Relaxed structures: LiTiRhSi

In LiTiRhSi, every Si atom was replaced by Sn or Pb. Each began in the structure of LiTiRhSi, and the atoms and the lattice relaxed within its symmetry.

LiTiRhSi (F-43m), relaxed in PBEsol (VASP):
{"group": "F-43m", "cell": {"a": 5.907}, "sites": [["Li", "4a", 0, 0, 0], ["Rh", "4b", 0, 0, 0.5], ["Si", "4d", 0.25, 0.25, 0.75], ["Ti", "4c", 0.25, 0.25, 0.25]]}

LiTiRhSi (F-43m), relaxed in LDA (Quantum ESPRESSO):
{"group": "F-43m", "cell": {"a": 5.856}, "sites": [["Li", "4a", 0, 0, 0], ["Rh", "4b", 0, 0, 0.5], ["Si", "4d", 0.25, 0.25, 0.75], ["Ti", "4c", 0.25, 0.25, 0.25]]}

LiTiRhSi (F-43m), relaxed in rSCAN (GPAW):
{"group": "F-43m", "cell": {"a": 5.946}, "sites": [["Li", "4a", 0, 0, 0], ["Rh", "4b", 0, 0, 0.5], ["Si", "4d", 0.25, 0.25, 0.75], ["Ti", "4c", 0.25, 0.25, 0.25]]}

LiTiRhPb (F-43m), relaxed in LDA (Quantum ESPRESSO):
{"group": "F-43m", "cell": {"a": 6.253}, "sites": [["Li", "4a", 0, 0, 0], ["Pb", "4d", 0.25, 0.25, 0.75], ["Rh", "4b", 0, 0, 0.5], ["Ti", "4c", 0.25, 0.25, 0.25]]}

LiTiRhPb (F-43m), relaxed in rSCAN (GPAW):
{"group": "F-43m", "cell": {"a": 6.363}, "sites": [["Li", "4a", 0, 0, 0], ["Pb", "4d", 0.25, 0.25, 0.75], ["Rh", "4b", 0, 0, 0.5], ["Ti", "4c", 0.25, 0.25, 0.25]]}
